Relaxed structures: C4H8N2O4

Shear strain was applied to C4H8N2O4 between [100] and [010]. The strain is the decrease of the right angle between them, in hundredths of a radian. Only the atoms relaxed in the strained cells.

C4H8N2O4 (C2/m), relaxed in HSE06+D3 (VASP):
{"group": "C2/m", "cell": {"a": 8.019, "b": 10.456, "c": 4.219, "beta": 110.05}, "sites": [["C", "4i", 0.0656, 0, 0.9613], ["C", "4i", 0.2216, 0, 0.8562], ["H", "8j", 0.0584, 0.3413, 0.3641], ["H", "8j", 0.098, 0.229, 0.6596], ["N", "4h", 0, 0.2859, 0.5], ["O", "8j", 0.2199, 0.3924, 0.185]]}

C4H8N2O4 (C2/m), relaxed in rVV10 (our DFT code):
{"group": "C2/m", "cell": {"a": 8.152, "b": 10.497, "c": 4.171, "beta": 110.55}, "sites": [["C", "4i", 0.0654, 0, 0.9616], ["C", "4i", 0.2208, 0, 0.8612], ["H", "8j", 0.0569, 0.3423, 0.3604], ["H", "8j", 0.0986, 0.2292, 0.6638], ["N", "4h", 0, 0.2863, 0.5], ["O", "8j", 0.2196, 0.3916, 0.1782]]}

C4H8N2O4 (C2/m), +1.2% shear strain between [100] and [010], relaxed in HSE06+D3 (VASP):
{"group": "P-1", "cell": {"a": 4.224, "b": 6.547, "c": 6.624, "alpha": 105.02, "beta": 102.17, "gamma": 101.93}, "sites": [["C", "2i", 0.0388, 0.9345, 0.9344], ["C", "2i", 0.1441, 0.7777, 0.7794], ["H", "2i", 0.3373, 0.673, 0.1332], ["H", "2i", 0.3435, 0.1294, 0.6727], ["H", "2i", 0.3638, 0.717, 0.4006], ["H", "2i", 0.3652, 0.3996, 0.7171], ["N", "2i", 0.498, 0.7147, 0.2869], ["O", "2i", 0.1851, 0.8266, 0.614], ["O", "2i", 0.1857, 0.6108, 0.8287]]}

C4H8N2O4 (C2/m), +1.2% shear strain between [100] and [010], relaxed in rVV10 (our DFT code):
{"group": "P-1", "cell": {"a": 4.169, "b": 6.609, "c": 6.686, "alpha": 104.38, "beta": 102.58, "gamma": 102.33}, "sites": [["C", "2i", 0.0383, 0.9347, 0.9344], ["C", "2i", 0.1389, 0.7784, 0.78], ["H", "2i", 0.3332, 0.6726, 0.1323], ["H", "2i", 0.3389, 0.1288, 0.6717], ["H", "2i", 0.3591, 0.7148, 0.3995], ["H", "2i", 0.3617, 0.3988, 0.7146], ["N", "2i", 0.4978, 0.7146, 0.2871], ["O", "2i", 0.1772, 0.8266, 0.6126], ["O", "2i", 0.1799, 0.6102, 0.8294]]}

C4H8N2O4 (C2/m), +1.2% shear strain between [100] and [010], relaxed in r2SCAN+D3(BJ) (our DFT code):
{"group": "P-1", "cell": {"a": 4.095, "b": 6.578, "c": 6.655, "alpha": 104.05, "beta": 102.28, "gamma": 102.04}, "sites": [["C", "2i", 0.0374, 0.9345, 0.9342], ["C", "2i", 0.1358, 0.7767, 0.7784], ["H", "2i", 0.3337, 0.6759, 0.1317], ["H", "2i", 0.3391, 0.1279, 0.6748], ["H", "2i", 0.3575, 0.7164, 0.3964], ["H", "2i", 0.3597, 0.3955, 0.7162], ["N", "2i", 0.498, 0.7171, 0.2847], ["O", "2i", 0.1727, 0.8249, 0.6118], ["O", "2i", 0.1752, 0.6092, 0.8277]]}

C4H8N2O4 (C2/m), +2.4% shear strain between [100] and [010], relaxed in HSE06+D3 (VASP):
{"group": "P-1", "cell": {"a": 4.224, "b": 6.509, "c": 6.662, "alpha": 105.03, "beta": 102.29, "gamma": 101.81}, "sites": [["C", "2i", 0.0387, 0.9345, 0.9343], ["C", "2i", 0.144, 0.7769, 0.78], ["H", "2i", 0.334, 0.6731, 0.1348], ["H", "2i", 0.3468, 0.1277, 0.6726], ["H", "2i", 0.3623, 0.7169, 0.4008], ["H", "2i", 0.3664, 0.3992, 0.717], ["N", "2i", 0.4956, 0.7153, 0.2875], ["O", "2i", 0.1844, 0.8258, 0.6154], ["O", "2i", 0.1861, 0.6093, 0.8294]]}

C4H8N2O4 (C2/m), +2.4% shear strain between [100] and [010], relaxed in rVV10 (our DFT code):
{"group": "P-1", "cell": {"a": 4.169, "b": 6.57, "c": 6.725, "alpha": 104.38, "beta": 102.7, "gamma": 102.21}, "sites": [["C", "2i", 0.0382, 0.9347, 0.9342], ["C", "2i", 0.1391, 0.7776, 0.7809], ["H", "2i", 0.3302, 0.6731, 0.1342], ["H", "2i", 0.3417, 0.127, 0.6712], ["H", "2i", 0.358, 0.7149, 0.4], ["H", "2i", 0.363, 0.3984, 0.7145], ["N", "2i", 0.4956, 0.7154, 0.288], ["O", "2i", 0.1761, 0.8251, 0.6138], ["O", "2i", 0.1814, 0.609, 0.8309]]}

C4H8N2O4 (C2/m), +2.4% shear strain between [100] and [010], relaxed in r2SCAN+D3(BJ) (our DFT code):
{"group": "P-1", "cell": {"a": 4.095, "b": 6.54, "c": 6.694, "alpha": 104.05, "beta": 102.4, "gamma": 101.91}, "sites": [["C", "2i", 0.0368, 0.9344, 0.9339], ["C", "2i", 0.136, 0.7759, 0.7793], ["H", "2i", 0.3308, 0.6765, 0.1336], ["H", "2i", 0.3418, 0.1261, 0.6742], ["H", "2i", 0.3565, 0.7165, 0.3969], ["H", "2i", 0.361, 0.3952, 0.7161], ["N", "2i", 0.4959, 0.7179, 0.2856], ["O", "2i", 0.1718, 0.8235, 0.6131], ["O", "2i", 0.1772, 0.6082, 0.8293]]}

C4H8N2O4 (C2/m), +3.6% shear strain between [100] and [010], relaxed in HSE06+D3 (VASP):
{"group": "P-1", "cell": {"a": 4.224, "b": 6.471, "c": 6.7, "alpha": 105.03, "beta": 102.41, "gamma": 101.69}, "sites": [["C", "2i", 0.0387, 0.9346, 0.9342], ["C", "2i", 0.1441, 0.7762, 0.7808], ["H", "2i", 0.3307, 0.6733, 0.1367], ["H", "2i", 0.3497, 0.126, 0.6724], ["H", "2i", 0.3615, 0.717, 0.4013], ["H", "2i", 0.3677, 0.3991, 0.7172], ["N", "2i", 0.4934, 0.716, 0.2883], ["O", "2i", 0.184, 0.8248, 0.6168], ["O", "2i", 0.1867, 0.6078, 0.8304]]}

C4H8N2O4 (C2/m), +3.6% shear strain between [100] and [010], relaxed in rVV10 (our DFT code):
{"group": "P-1", "cell": {"a": 4.169, "b": 6.532, "c": 6.764, "alpha": 104.38, "beta": 102.82, "gamma": 102.09}, "sites": [["C", "2i", 0.0383, 0.9349, 0.9342], ["C", "2i", 0.1392, 0.7768, 0.7818], ["H", "2i", 0.3272, 0.6736, 0.1362], ["H", "2i", 0.3444, 0.1253, 0.6708], ["H", "2i", 0.357, 0.7151, 0.4006], ["H", "2i", 0.3645, 0.3981, 0.7145], ["N", "2i", 0.4934, 0.7162, 0.2889], ["O", "2i", 0.1749, 0.8237, 0.615], ["O", "2i", 0.1828, 0.6078, 0.8323]]}

C4H8N2O4 (C2/m), +3.6% shear strain between [100] and [010], relaxed in r2SCAN+D3(BJ) (our DFT code):
{"group": "P-1", "cell": {"a": 4.095, "b": 6.501, "c": 6.733, "alpha": 104.05, "beta": 102.52, "gamma": 101.79}, "sites": [["C", "2i", 0.0369, 0.9346, 0.9338], ["C", "2i", 0.1363, 0.7751, 0.7802], ["H", "2i", 0.3278, 0.6771, 0.1357], ["H", "2i", 0.3444, 0.1244, 0.6737], ["H", "2i", 0.3555, 0.7167, 0.3976], ["H", "2i", 0.3625, 0.3951, 0.7161], ["N", "2i", 0.4938, 0.7187, 0.2866], ["O", "2i", 0.1708, 0.8222, 0.6144], ["O", "2i", 0.1788, 0.607, 0.8308]]}
